Relaxed structures: NaTi2O4

The crystal structure of NaTi2O4 was changed from Pnma to Imm2 or Fd-3m. The composition was held, and the atoms and the lattice relaxed within each structure's symmetry.

NaTi2O4 (Pnma), spin-polarized, relaxed in r2SCAN (VASP):
{"group": "Pnma", "cell": {"a": 9.253, "b": 2.948, "c": 10.742}, "sites": [["Na", "4c", 0.2432, 0.25, 0.6533], ["O", "4c", 0.0212, 0.75, 0.2811], ["O", "4c", 0.08, 0.25, 0.07], ["O", "4c", 0.1131, 0.75, 0.5223], ["O", "4c", 0.2095, 0.75, 0.8482], ["Ti", "4c", 0.0646, 0.25, 0.8887], ["Ti", "4c", 0.0823, 0.25, 0.3965]]}

NaTi2O4 (Pnma), spin-polarized, relaxed in PBEsol (Quantum ESPRESSO):
{"group": "Pnma", "cell": {"a": 9.236, "b": 2.925, "c": 10.733}, "sites": [["Na", "4c", 0.2421, 0.25, 0.6555], ["O", "4c", 0.022, 0.75, 0.2818], ["O", "4c", 0.0803, 0.25, 0.0711], ["O", "4c", 0.1136, 0.75, 0.522], ["O", "4c", 0.2077, 0.75, 0.8509], ["Ti", "4c", 0.063, 0.25, 0.8895], ["Ti", "4c", 0.0822, 0.25, 0.3975]]}

NaTi2O4 (Pnma), spin-polarized, relaxed in vdW-DF2 (VASP):
{"group": "Pnma", "cell": {"a": 9.429, "b": 3.014, "c": 10.966}, "sites": [["Na", "4c", 0.2421, 0.25, 0.6524], ["O", "4c", 0.0229, 0.75, 0.282], ["O", "4c", 0.0799, 0.25, 0.0699], ["O", "4c", 0.113, 0.75, 0.5219], ["O", "4c", 0.2074, 0.75, 0.8491], ["Ti", "4c", 0.0623, 0.25, 0.8876], ["Ti", "4c", 0.084, 0.25, 0.3969]]}

NaTi2O4 (Pnma), spin-polarized, relaxed in WC (SIESTA):
{"group": "Pnma", "cell": {"a": 9.226, "b": 2.931, "c": 10.734}, "sites": [["Na", "4c", 0.2422, 0.25, 0.6555], ["O", "4c", 0.0217, 0.75, 0.2819], ["O", "4c", 0.0802, 0.25, 0.0715], ["O", "4c", 0.1144, 0.75, 0.5216], ["O", "4c", 0.208, 0.75, 0.8498], ["Ti", "4c", 0.064, 0.25, 0.8895], ["Ti", "4c", 0.082, 0.25, 0.397]]}

NaTi2O4 (Imm2), unstable to distortion according to a learned potential, relaxed in r2SCAN (VASP):
{"group": "Imm2", "cell": {"a": 3.387, "b": 4.066, "c": 12.182}, "sites": [["Na", "2b", 0, 0.5, 0.2807], ["O", "2a", 0, 0, 0.3653], ["O", "2a", 0, 0, 0.9313], ["O", "2b", 0, 0.5, 0.087], ["O", "2b", 0, 0.5, 0.6576], ["Ti", "2a", 0, 0, 0.0902], ["Ti", "2b", 0, 0.5, 0.9312]]}

NaTi2O4 (Imm2), unstable to distortion according to a learned potential, relaxed in PBEsol (Quantum ESPRESSO):
{"group": "Imm2", "cell": {"a": 3.34, "b": 4.038, "c": 12.465}, "sites": [["Na", "2b", 0, 0.5, 0.2779], ["O", "2a", 0, 0, 0.3665], ["O", "2a", 0, 0, 0.9343], ["O", "2b", 0, 0.5, 0.0854], ["O", "2b", 0, 0.5, 0.6568], ["Ti", "2a", 0, 0, 0.0884], ["Ti", "2b", 0, 0.5, 0.9338]]}

NaTi2O4 (Imm2), unstable to distortion according to a learned potential, relaxed in vdW-DF2 (VASP):
{"group": "Imm2", "cell": {"a": 3.455, "b": 4.16, "c": 12.418}, "sites": [["Na", "2b", 0, 0.5, 0.2809], ["O", "2a", 0, 0, 0.3649], ["O", "2a", 0, 0, 0.9327], ["O", "2b", 0, 0.5, 0.0858], ["O", "2b", 0, 0.5, 0.6573], ["Ti", "2a", 0, 0, 0.0908], ["Ti", "2b", 0, 0.5, 0.9307]]}

NaTi2O4 (Imm2), unstable to distortion according to a learned potential, relaxed in WC (SIESTA):
{"group": "Imm2", "cell": {"a": 3.335, "b": 4.047, "c": 12.422}, "sites": [["Na", "2b", 0, 0.5, 0.2784], ["O", "2a", 0, 0, 0.3652], ["O", "2a", 0, 0, 0.9337], ["O", "2b", 0, 0.5, 0.0856], ["O", "2b", 0, 0.5, 0.6582], ["Ti", "2a", 0, 0, 0.0889], ["Ti", "2b", 0, 0.5, 0.9332]]}

NaTi2O4 (Fd-3m), relaxed in r2SCAN (VASP):
{"group": "Fd-3m", "origin": 2, "cell": {"a": 8.643}, "sites": [["Na", "8b", 0.125, 0.125, 0.625], ["O", "32e", 0.0183, 0.0183, 0.2317], ["Ti", "16c", 0, 0, 0]]}

NaTi2O4 (Fd-3m), relaxed in vdW-DF2 (VASP):
{"group": "Fd-3m", "origin": 2, "cell": {"a": 8.813}, "sites": [["Na", "8b", 0.125, 0.125, 0.625], ["O", "32e", 0.0183, 0.0183, 0.2317], ["Ti", "16c", 0, 0, 0]]}

NaTi2O4 (Fd-3m), relaxed in WC (SIESTA):
{"group": "Fd-3m", "origin": 2, "cell": {"a": 8.63}, "sites": [["Na", "8b", 0.125, 0.125, 0.625], ["O", "32e", 0.0185, 0.0185, 0.2315], ["Ti", "16c", 0, 0, 0]]}
